Sr2HfCrO6 (P4/mmm)

Sr2HfCrO6 was built from Sr2ZrVO6 (P4/mmm; itself made from SrVO3 by substitution) by replacing V by Cr, then replacing Zr by Hf.

How was it computed?
The geometry is from PBEsol (VASP, 520 eV cutoff) under symmetry constraints. Values from the machine-learned potential PET-OMat-S follow a separate relaxation.

Computing times, on virtual CPUs of a shared server
Method | k-points | One run
PBEsol (VASP) | 7×7×4 | 2.7 min on 4 CPUs
PET-OMat-S | n/a | under 1 s on 1 CPU
One run is the wall time to compute the 10-atom cell from scratch, at fixed geometry with those k-points, plus any analysis of its bands, orbitals and charges, which differs between methods.

A machine-learned potential finds that this structure, once disturbed, distorts and gains at least 20 meV per atom. The density of states is a broadened average over interpolated bands, and can be 20% or more from the value at the Fermi level itself. PBEsol often misses the gap of magnetic compounds like this one. The spins were started parallel, and another order may lie lower.

What does the calculation predict?
Formation energy (eV/atom): PBEsol gives −2.948
Spin moment per atom (μB): PBEsol gives 0.20
Volume per atom (Å³): PBEsol gives 12.44, PET-OMat-S gives 13.01
Bulk modulus (GPa): PET-OMat-S gives 157
Density of states at E_F (states/eV per atom): PBEsol gives 0.38

It has no band gap in PBEsol, and the states at the Fermi level are mainly Cr d and O p.

What is known of its stability?
At 0 K, PET-OMat-S finds it unstable, with imaginary vibration at the zone centre (down to 124i cm⁻¹).

Where are the atoms?
The crystal is tetragonal (P4/mmm). Its primitive cell in extended XYZ format, in Å:
10
Lattice="3.9844 0 0 0 3.9844 0 0 0 7.8345" pbc="T T T"
O 1.992 1.992 5.982
O 1.992 0 3.917
O 0 1.992 3.917
O 1.992 1.992 1.853
O 1.992 0 0
O 0 1.992 0
Cr 1.992 1.992 0
Sr 0 0 6.008
Sr 0 0 1.826
Hf 1.992 1.992 3.917